Relaxed structures: SiGe

In SiGe, one Ge atom in 16 (next to 2 Ge and 2 Si) was replaced by Al, As or Sb. All runs used one cell of 32 atoms, in which the atoms and the lattice relaxed.

Al substituting for Ge (next to 2 Ge and 2 Si) in SiGe (R3), 1 in 16, relaxed in r2SCAN:
32
Lattice="-0.001 -5.557 7.8541 4.8108 2.7779 7.8531 -4.7839 2.7613 7.8425" pbc="T T T"
Si 0.003 -0.02 1.113
Ge 0.006 0.006 4.661
Si 0.023 -0.012 7.034
Ge -1.423 -1.921 7.466
Ge 2.39 -0.322 7.487
Ge -0.941 2.17 7.461
Ge -0.912 -3.372 9.424
Ge 3.361 0.872 9.434
Ge -2.424 2.518 9.409
Si 1.012 -2.243 10.239
Si -2.417 0.271 10.2
Si 1.416 1.991 10.23
Ge 0.006 -0.007 10.571
Ge -2.408 -3.056 11.375
Ge 3.906 -0.552 11.391
Al -1.416 3.632 11.392
Si 1.375 -3.542 12.213
Si -3.756 0.551 12.181
Si 2.38 3.037 12.178
Si 0.027 -0.011 12.952
Ge -1.377 -1.95 13.34
Ge -0.96 2.154 13.338
Ge 2.399 -0.302 13.35
Si 2.373 -2.54 14.142
Si -3.331 -0.825 14.134
Si 0.984 3.285 14.129
Si 0.993 -2.247 16.107
Si -2.401 0.205 16.125
Si 1.443 1.978 16.108
Ge 0.025 -0.01 16.469
Si 0.037 0.01 18.849
Ge 0.019 -0.029 22.293

Al substituting for Ge (next to 2 Ge and 2 Si) in SiGe (R3), 1 in 16, relaxed in PBEsol:
32
Lattice="-0.0027 -5.5274 7.8113 4.7839 2.763 7.8092 -4.7542 2.7427 7.7981" pbc="T T T"
Si -0.002 -0.023 1.074
Ge 0.006 0 4.613
Si 0.026 -0.019 7.003
Ge -1.414 -1.91 7.427
Ge -0.935 2.148 7.426
Ge 2.372 -0.344 7.463
Ge -0.909 -3.364 9.364
Ge 3.351 0.865 9.378
Ge -2.416 2.538 9.35
Si -2.399 0.269 10.142
Si 1.026 -2.225 10.19
Si 1.392 1.989 10.182
Ge 0.009 -0.008 10.482
Ge -2.394 -3.041 11.306
Ge 3.904 -0.531 11.335
Al -1.438 3.636 11.345
Si -3.68 0.565 12.133
Si 2.364 2.994 12.119
Si 1.291 -3.481 12.182
Si 0.032 -0.011 12.88
Ge -1.322 -1.968 13.25
Ge 2.392 -0.288 13.272
Ge -0.995 2.123 13.255
Si 0.975 3.255 14.046
Si 2.363 -2.542 14.074
Si -3.3 -0.831 14.054
Si 1.011 -2.228 16.031
Si 1.411 1.982 16.029
Si -2.38 0.143 16.052
Ge 0.033 -0.015 16.369
Si 0.033 0.013 18.769
Ge 0.027 -0.037 22.104

Al substituting for Ge (next to 2 Ge and 2 Si) in SiGe (R3), 1 in 16, relaxed in HSE06:
32
Lattice="-0.0078 -5.5489 7.8416 4.8011 2.7611 7.8274 -4.7816 2.7408 7.8226" pbc="T T T"
Si -0.003 -0.022 1.105
Ge -0.001 0.004 4.64
Si 0.02 -0.026 7.017
Ge -0.945 2.151 7.44
Ge -1.428 -1.919 7.454
Ge 2.38 -0.338 7.473
Ge -0.92 -3.375 9.404
Ge 3.353 0.858 9.408
Ge -2.428 2.511 9.379
Si 1.012 -2.249 10.213
Si -2.419 0.258 10.178
Si 1.406 1.976 10.204
Ge 0.003 -0.021 10.538
Ge -2.408 -3.061 11.35
Ge 3.9 -0.56 11.362
Al -1.417 3.614 11.368
Si 2.368 3.01 12.146
Si 1.346 -3.539 12.19
Si -3.744 0.54 12.159
Si 0.02 -0.028 12.925
Ge -1.375 -1.965 13.309
Ge 2.391 -0.314 13.314
Ge -0.98 2.122 13.307
Si 2.359 -2.559 14.111
Si -3.335 -0.84 14.103
Si 0.974 3.255 14.084
Si 0.991 -2.258 16.073
Si -2.405 0.166 16.093
Si 1.419 1.959 16.067
Ge 0.017 -0.028 16.422
Si 0.031 -0.017 18.807
Ge 0.007 -0.058 22.221

As substituting for Ge (next to 2 Ge and 2 Si) in SiGe (R3), 1 in 16, relaxed in r2SCAN:
32
Lattice="0.0038 -5.5481 7.8541 4.8091 2.7736 7.8561 -4.8007 2.7732 7.8511" pbc="T T T"
Si -0.035 0.011 1.139
Ge 0.012 -0.007 4.655
Si -0.007 -0.005 7.029
Ge -1.45 -1.899 7.476
Ge 2.349 -0.285 7.496
Ge -0.92 2.199 7.458
Ge -0.939 -3.338 9.432
Ge 3.367 0.867 9.44
Ge -2.465 2.463 9.387
Si 1.012 -2.232 10.221
Si -2.423 0.24 10.238
Si 1.433 1.984 10.231
Ge 0.011 0 10.549
Ge -2.434 -3.069 11.4
Ge 3.862 -0.557 11.411
As -1.397 3.621 11.385
Si 1.463 -3.577 12.18
Si -3.788 0.539 12.194
Si 2.386 3.013 12.19
Si 0.007 -0.007 12.92
Ge -1.424 -1.913 13.354
Ge 2.372 -0.288 13.374
Ge -0.911 2.183 13.426
Si 2.39 -2.533 14.155
Si -3.36 -0.792 14.151
Si 1.033 3.335 14.162
Si 1.02 -2.235 16.119
Si -2.424 0.235 16.114
Si 1.421 1.994 16.13
Ge 0.003 -0.007 16.434
Si 0.012 0.035 18.81
Ge 0.02 0.005 22.323

As substituting for Ge (next to 2 Ge and 2 Si) in SiGe (R3), 1 in 16, relaxed in PBEsol:
32
Lattice="0.0042 -5.5143 7.8051 4.7819 2.757 7.8076 -4.7784 2.7599 7.8044" pbc="T T T"
Si -0.033 0.014 1.134
Ge 0.012 -0.005 4.594
Si -0.011 -0.002 6.986
Ge -1.447 -1.882 7.433
Ge 2.334 -0.277 7.444
Ge -0.914 2.192 7.416
Ge -2.452 2.449 9.336
Ge -0.944 -3.319 9.374
Ge 3.355 0.86 9.381
Si 1.026 -2.209 10.167
Si -2.413 0.208 10.19
Si 1.404 1.986 10.178
Ge 0.011 -0.001 10.441
Ge -2.427 -3.052 11.335
Ge 3.835 -0.561 11.341
As -1.395 3.599 11.318
Si 1.432 -3.54 12.116
Si -3.752 0.549 12.131
Si 2.372 2.962 12.13
Si 0.002 -0.003 12.829
Ge -1.416 -1.897 13.271
Ge 2.352 -0.277 13.292
Ge -0.902 2.176 13.341
Si 2.375 -2.54 14.078
Si -3.368 -0.77 14.076
Si 1.056 3.335 14.091
Si 1.044 -2.203 16.033
Si -2.417 0.212 16.025
Si 1.382 2.001 16.047
Ge 0 -0.005 16.3
Si 0.005 0.03 18.693
Ge 0.015 0.01 22.155

As substituting for Ge (next to 2 Ge and 2 Si) in SiGe (R3), 1 in 16, relaxed in HSE06:
32
Lattice="0.0087 -5.5419 7.8388 4.8064 2.7663 7.8408 -4.7903 2.767 7.8307" pbc="T T T"
Si -0.029 0.013 1.133
Ge 0.011 -0.007 4.634
Si -0.003 -0.007 7.004
Ge -0.914 2.192 7.442
Ge -1.444 -1.897 7.458
Ge 2.346 -0.292 7.481
Ge -0.925 -3.331 9.416
Ge 3.367 0.86 9.425
Ge -2.456 2.459 9.363
Si 1.023 -2.229 10.202
Si -2.412 0.243 10.213
Si 1.434 1.978 10.211
Ge 0.018 -0.004 10.523
Ge -2.429 -3.066 11.38
Ge 3.869 -0.56 11.392
As -1.396 3.612 11.358
Si 1.468 -3.573 12.154
Si -3.773 0.533 12.167
Si 2.385 3.01 12.163
Si 0.016 -0.014 12.889
Ge -1.416 -1.913 13.328
Ge 2.376 -0.3 13.347
Ge -0.897 2.175 13.391
Si 2.395 -2.537 14.128
Si -3.35 -0.796 14.123
Si 1.037 3.325 14.13
Si 1.021 -2.237 16.085
Si -2.412 0.228 16.079
Si 1.427 1.987 16.096
Ge 0.008 -0.013 16.403
Si 0.017 0.027 18.772
Ge 0.033 -0.006 22.272

Sb substituting for Ge (next to 2 Ge and 2 Si) in SiGe (R3), 1 in 16, relaxed in r2SCAN:
32
Lattice="0 -5.5833 7.8903 4.836 2.7907 7.8897 -4.8098 2.7756 7.879" pbc="T T T"
Si -0.061 0.003 1.108
Ge 0.001 -0.003 4.676
Si 0.003 -0.019 7.051
Ge -1.44 -1.922 7.503
Ge -0.903 2.19 7.47
Ge 2.352 -0.312 7.568
Ge -2.513 2.386 9.338
Ge -0.92 -3.363 9.466
Ge 3.348 0.898 9.493
Si 1.014 -2.242 10.273
Si -2.432 0.201 10.276
Si 1.4 2.018 10.29
Ge 0.007 -0.005 10.604
Ge -2.4 -3.092 11.44
Sb -1.346 3.598 11.409
Ge 3.899 -0.511 11.462
Si -3.78 0.55 12.245
Si 2.394 3.04 12.242
Si 1.361 -3.543 12.278
Si 0.038 -0.041 12.983
Ge -1.409 -1.942 13.408
Ge 2.405 -0.305 13.434
Ge -0.878 2.115 13.577
Si 2.391 -2.548 14.221
Si -3.358 -0.818 14.204
Si 1.054 3.341 14.229
Si 1.015 -2.249 16.188
Si -2.424 0.206 16.197
Si 1.455 1.986 16.187
Ge 0.021 -0.006 16.48
Si 0.107 0.133 18.851
Ge 0.02 -0.016 22.392

Sb substituting for Ge (next to 2 Ge and 2 Si) in SiGe (R3), 1 in 16, relaxed in PBEsol:
32
Lattice="0.0005 -5.5499 7.8418 4.8072 2.7742 7.8416 -4.7826 2.7606 7.8313" pbc="T T T"
Si -0.065 0.006 1.089
Ge 0 -0.003 4.606
Si -0.001 -0.019 6.997
Ge -0.893 2.176 7.429
Ge -1.434 -1.906 7.459
Ge 2.33 -0.313 7.525
Ge -2.506 2.358 9.283
Ge -0.911 -3.339 9.409
Ge 3.326 0.896 9.436
Si 1.038 -2.212 10.225
Si -2.42 0.159 10.235
Si 1.364 2.023 10.243
Ge 0.008 -0.003 10.502
Sb -1.345 3.582 11.341
Ge -2.389 -3.075 11.369
Ge 3.876 -0.504 11.396
Si 1.316 -3.498 12.222
Si -3.731 0.562 12.189
Si 2.378 2.992 12.182
Si 0.038 -0.038 12.896
Ge -1.392 -1.934 13.324
Ge 2.387 -0.304 13.356
Ge -0.866 2.107 13.504
Si 2.377 -2.563 14.15
Si -3.356 -0.799 14.129
Si 1.081 3.344 14.16
Si 1.038 -2.221 16.106
Si -2.413 0.173 16.111
Si 1.418 1.993 16.104
Ge 0.018 -0.007 16.331
Si 0.105 0.138 18.72
Ge 0.022 -0.011 22.211

Sb substituting for Ge (next to 2 Ge and 2 Si) in SiGe (R3), 1 in 16, relaxed in HSE06:
32
Lattice="-0.0006 -5.5689 7.8655 4.821 2.7825 7.8637 -4.8045 2.7723 7.8573" pbc="T T T"
Si -0.06 0.007 1.089
Ge -0.007 -0.001 4.67
Si -0.003 -0.02 7.039
Ge -1.449 -1.913 7.488
Ge 2.339 -0.316 7.545
Ge -0.897 2.189 7.46
Ge -2.514 2.375 9.316
Ge -0.91 -3.345 9.442
Ge 3.335 0.894 9.461
Si 1.019 -2.225 10.248
Si -2.432 0.194 10.257
Si 1.396 2.014 10.261
Ge 0.001 0.003 10.571
Ge -2.399 -3.088 11.402
Ge 3.884 -0.518 11.426
Sb -1.36 3.595 11.373
Si 1.36 -3.534 12.242
Si -3.781 0.552 12.21
Si 2.379 3.028 12.205
Si 0.034 -0.041 12.946
Ge -1.408 -1.941 13.367
Ge 2.392 -0.3 13.394
Ge -0.887 2.111 13.532
Si 2.38 -2.539 14.176
Si -3.349 -0.811 14.158
Si 1.043 3.337 14.176
Si 1.016 -2.236 16.144
Si 1.437 1.99 16.14
Si -2.428 0.202 16.15
Ge 0.01 -0.005 16.41
Si 0.1 0.124 18.779
Ge 0.01 -0.008 22.302
